Relaxed structures: SnS

In SnS, one S atom in 16 was replaced by P, Se or Te. All runs used one cell of 32 atoms, in which the atoms and the lattice relaxed.

P substituting for S in SnS (P21/m), 1 in 16, relaxed in r2SCAN+rVV10:
32
Lattice="4.8189 4.815 -5.6974 4.1863 -6.9048 -5.6218 -6.9034 4.2367 -5.5857" pbc="T T T"
Sn 0.93 2.349 -15.384
Sn 1.549 0.197 -12.747
Sn -1.199 2.992 -12.749
S -1.055 0.365 -12.358
S 4.807 0.656 -12.425
S 2.024 3.451 -12.416
S -0.759 6.186 -12.392
S -1.303 -2.65 -10.127
S 4.574 -2.374 -10.145
S 1.824 0.462 -10.13
S -1 3.225 -10.127
Sn 5.091 0.995 -9.796
Sn 2.373 3.726 -9.787
Sn -0.496 6.481 -9.771
Sn 1.97 -2.162 -9.745
Sn -0.799 0.619 -9.736
Sn 2.897 1.521 -7.18
Sn 2.594 -4.331 -7.128
Sn -2.956 1.244 -7.11
Sn 0.145 4.341 -7.145
Sn -0.142 -1.504 -7.021
S 3.069 -1.106 -6.813
S 0.273 1.704 -6.804
S 3.342 4.764 -6.797
S -2.48 4.495 -6.745
S 3.135 1.749 -4.552
S 2.878 -4.078 -4.498
S -2.693 1.518 -4.479
P 0.165 -1.208 -4.414
Sn 3.242 -0.877 -4.193
Sn 0.511 1.867 -4.184
Sn 1.12 -0.266 -1.579

P substituting for S in SnS (P21/m), 1 in 16, relaxed in rVV10:
32
Lattice="4.861 4.8579 -5.9985 4.4462 -7.0085 -5.7657 -7.0064 4.4976 -5.7284" pbc="T T T"
Sn 1.734 0.337 -13.134
Sn -1.096 3.229 -13.124
S 4.982 0.699 -12.923
S 2.112 3.582 -12.914
S -0.751 6.421 -12.877
S -0.959 0.505 -12.768
S 4.828 -2.322 -10.468
S 1.982 0.575 -10.461
S -0.902 3.434 -10.449
S -1.12 -2.513 -10.343
Sn 5.236 0.997 -10.25
Sn 8.067 -1.961 -10.232
Sn 2.42 3.827 -10.241
Sn -0.526 6.671 -10.204
Sn 2.133 -2.125 -10.097
Sn -0.716 0.738 -10.088
Sn 3.031 1.61 -7.416
Sn 0.166 4.502 -7.377
Sn 2.82 -4.331 -7.283
Sn -2.91 1.426 -7.265
Sn -0.017 -1.425 -7.175
S 3.195 -1.105 -7.074
S 0.319 1.785 -7.065
S 3.361 4.832 -7.139
S -2.555 4.65 -7.011
S 3.252 1.821 -4.735
S 3.056 -4.097 -4.6
S -2.666 1.652 -4.581
P 0.241 -1.177 -4.507
Sn 3.36 -0.895 -4.406
Sn 0.538 1.941 -4.396
Sn 1.205 -0.227 -1.55

Se substituting for S in SnS (P21/m), 1 in 16, relaxed in r2SCAN+rVV10:
32
Lattice="4.6906 4.6874 -5.7157 4.3175 -7.0379 -5.6921 -7.0361 4.3687 -5.655" pbc="T T T"
Sn 1.519 0.135 -12.854
Sn -1.307 2.99 -12.849
S -1.137 0.335 -12.485
S 4.728 0.488 -12.53
S 1.889 3.341 -12.52
S -0.955 6.196 -12.493
S 4.592 -2.469 -10.267
S -1.275 -2.655 -10.21
S 1.747 0.353 -10.244
S -1.062 3.211 -10.249
Sn 1.935 -2.3 -9.89
Sn 7.794 -2.156 -9.915
Sn -0.904 0.552 -9.881
Sn 4.962 0.618 -9.917
Sn 2.028 3.565 -9.907
Sn -0.733 6.41 -9.887
Sn 2.704 -4.392 -7.17
Sn -0.159 -1.554 -7.21
Sn -2.984 1.322 -7.151
Sn 2.887 1.478 -7.185
Sn 0.044 4.334 -7.175
Sn -5.821 4.164 -7.129
S 3.082 -1.193 -6.83
S 0.218 1.684 -6.82
S -2.609 4.515 -6.802
S 3.253 4.669 -6.829
S 2.92 -4.195 -4.558
S 3.097 1.679 -4.573
Se 0.138 -1.268 -4.494
S -2.777 1.529 -4.539
Sn 3.289 -0.972 -4.225
Sn 0.449 1.881 -4.215

Se substituting for S in SnS (P21/m), 1 in 16, relaxed in rVV10:
32
Lattice="4.7709 4.7681 -5.9723 4.5381 -7.1371 -5.8092 -7.1347 4.5902 -5.7711" pbc="T T T"
Sn 1.705 0.28 -13.168
Sn -1.206 3.214 -13.169
S 4.919 0.562 -12.941
S 2.002 3.492 -12.932
S -0.922 6.425 -12.902
S -1.036 0.471 -12.832
S 4.828 -2.423 -10.536
S 1.909 0.475 -10.508
S -0.976 3.407 -10.518
S -1.125 -2.545 -10.39
Sn 8.041 -2.186 -10.275
Sn 5.131 0.66 -10.279
Sn 2.11 3.696 -10.269
Sn 2.089 -2.263 -10.184
Sn -0.828 0.667 -10.175
Sn -0.723 6.619 -10.246
Sn 3.013 1.564 -7.384
Sn 0.086 4.493 -7.379
Sn 2.898 -4.399 -7.298
Sn -0.045 -1.48 -7.338
Sn -2.951 1.477 -7.278
Sn -5.864 4.401 -7.246
S 3.201 -1.19 -7.06
S 0.261 1.763 -7.051
S 3.3 4.762 -7.122
S -2.654 4.675 -7.033
S 3.205 1.746 -4.721
S 3.096 -4.219 -4.636
Se 0.224 -1.222 -4.558
S -2.76 1.665 -4.616
Sn 3.393 -0.992 -4.403
Sn 0.468 1.946 -4.394

Te substituting for S in SnS (P21/m), 1 in 16, relaxed in r2SCAN+rVV10:
32
Lattice="4.7528 4.7493 -5.7345 4.3152 -7.069 -5.71 -7.0673 4.3666 -5.6729" pbc="T T T"
Sn 0.799 2.242 -15.602
Sn 1.511 0.123 -12.89
Sn -1.298 2.998 -12.898
S 4.772 0.506 -12.592
S 1.91 3.381 -12.583
S -1.138 0.346 -12.514
S -0.925 6.254 -12.508
S 4.623 -2.417 -10.324
S 1.757 0.359 -10.271
S -1.006 3.238 -10.306
S -1.301 -2.685 -10.199
Sn 5.026 0.529 -9.965
Sn 1.943 3.627 -9.955
Sn 1.97 -2.281 -9.921
Sn -0.881 0.584 -9.911
Sn -0.698 6.479 -9.901
Sn -0.232 -1.629 -7.336
Sn 2.699 -4.439 -7.188
Sn -3.027 1.314 -7.17
Sn 2.906 1.493 -7.212
Sn 0.057 4.37 -7.207
Sn -5.855 4.155 -7.117
S 3.139 -1.178 -6.853
S 0.237 1.738 -6.843
S -2.592 4.541 -6.814
S 3.316 4.726 -6.826
S 2.912 -4.245 -4.567
S 3.124 1.701 -4.587
Te 0.18 -1.229 -4.453
S -2.823 1.517 -4.548
Sn 3.349 -0.935 -4.249
Sn 0.49 1.938 -4.239

Te substituting for S in SnS (P21/m), 1 in 16, relaxed in rVV10:
32
Lattice="4.816 4.8131 -5.9935 4.545 -7.1717 -5.8314 -7.1693 4.5973 -5.7932" pbc="T T T"
Sn 1.698 0.269 -13.211
Sn -1.217 3.216 -13.237
S 4.955 0.573 -13
S 2.018 3.523 -12.99
S -1.041 0.473 -12.88
S -0.905 6.474 -12.923
S 4.843 -2.391 -10.611
S -0.938 3.418 -10.592
S 1.911 0.472 -10.546
S -1.151 -2.577 -10.369
Sn 8.101 -2.172 -10.297
Sn 5.19 0.563 -10.328
Sn 2.018 3.75 -10.318
Sn -0.703 6.673 -10.268
Sn 2.111 -2.257 -10.23
Sn -0.816 0.684 -10.22
Sn -0.105 -1.544 -7.458
Sn 3.028 1.574 -7.416
Sn 0.087 4.512 -7.424
Sn 2.899 -4.443 -7.319
Sn -2.988 1.473 -7.3
Sn -5.893 4.408 -7.221
S 3.246 -1.184 -7.09
S 0.272 1.803 -7.08
S -2.654 4.7 -7.058
S 3.347 4.808 -7.12
S 3.102 -4.263 -4.651
S 3.23 1.766 -4.743
S -2.799 1.666 -4.632
Te 0.253 -1.198 -4.504
Sn 3.463 -0.962 -4.432
Sn 0.504 2.011 -4.422
